ScMn4P2 (P42/mnm)

The starting structure is a calculated one, made by putting other elements into a structure from the Materials Project or the Crystallography Open Database and relaxing it with the learned potential PET-OMat.

VASP relaxed the cell in r2SCAN, with PBE PAW potentials (P, Sc_sv, Mn_pv), a 500 eV cutoff, Gaussian smearing of 0.1 eV. That geometry also served for LDA (VASP). A copy was also relaxed with PBEsol (GPAW) and the machine-learned potential SevenNet-l3i5.

Computing times, on virtual CPUs of a shared Intel Xeon server
Method | k-points | One run
r2SCAN (VASP) | 5×5×8 | not given
r2SCAN (GPAW) | 5×5×8 | 3.5 min on 8 CPUs
PBEsol (GPAW) | 5×5×8 | 84 s on 8 CPUs
LDA (VASP) | 5×5×8 | not given
r2SCAN+rVV10 (VASP) | 5×5×8 | not given
r2SCAN-L (VASP) | 5×5×8 | not given
SevenNet-l3i5 | n/a | 1.1 s on 1 CPU
PBEsol+DMFT (w2dynamics) | 10×6×6 | not given
One run is the wall time to compute the 14-atom cell from scratch, at fixed geometry with those k-points, plus any analysis of its bands, orbitals and charges, which differs between methods. DMFT's k-points and times are for primitive cells, which can have fewer atoms, and one run covers its bands and all the iterations of its loop.

The properties listed below are for a state with no moment on Mn. The formation energy's elemental references include antiferromagnetic fcc Mn and orthorhombic P. The density of states is a broadened average over interpolated bands, and can be 20% or more from the value at the Fermi level itself.

The crystal is tetragonal, P42/mnm (No. 136), with a = 6.768 Å, c = 3.661 Å. Its sites are P 4f (0.287, 0.287, 0); Sc 2a (0, 0, 0); Mn 8i (0.154, 0.587, 0).

At 0 K, SevenNet-l3i5 finds no imaginary vibration in a supercell of 28 atoms.

Property | r2SCAN | PBEsol | SevenNet-l3i5 | LDA
Formation energy (eV/atom) | −0.521 | −0.834 | −0.733 | n/a
Volume per atom (Å³) | 11.98 | 11.91 | 12.43 | n/a
Bulk modulus (GPa) | n/a | n/a | 194 | n/a
Density of states within 0.4 eV of E_F (states/eV per atom) | 0.81 | 0.87 | n/a | 0.91

It has no band gap in r2SCAN, and the states at the Fermi level are mainly Mn d. Dynamical mean-field theory (PBEsol+DMFT in w2dynamics; U = 6 eV and J = 0.76 eV on Mn d; a static U of 2 eV on P p) describes the paramagnet at 600 K. Such results depend on U and J, and some true Mott insulators stay metals. The paramagnet is a Fermi liquid. It has a mass enhancement of 1.6 and no large unscreened d moment.